Relaxed structures: InGa3Sb4

The Ga and In atoms of InGa3Sb4 were arranged in different patterns on the sites that they share. All patterns used one cell of 16 atoms with 8 of these sites, and the atoms and the lattice relaxed.

InGa3Sb4 (I-42m), I-42m order, relaxed in PBEsol (VASP):
{"group": "I-42m", "cell": {"a": 6.219, "c": 24.821}, "sites": [["Ga", "4c", 0, 0.5, 0], ["Ga", "4d", 0, 0.5, 0.25], ["Ga", "4e", 0, 0, 0.1229], ["In", "4e", 0, 0, 0.3725], ["Sb", "8i", 0.2354, 0.2354, 0.8104], ["Sb", "8i", 0.2444, 0.2444, 0.0605]]}
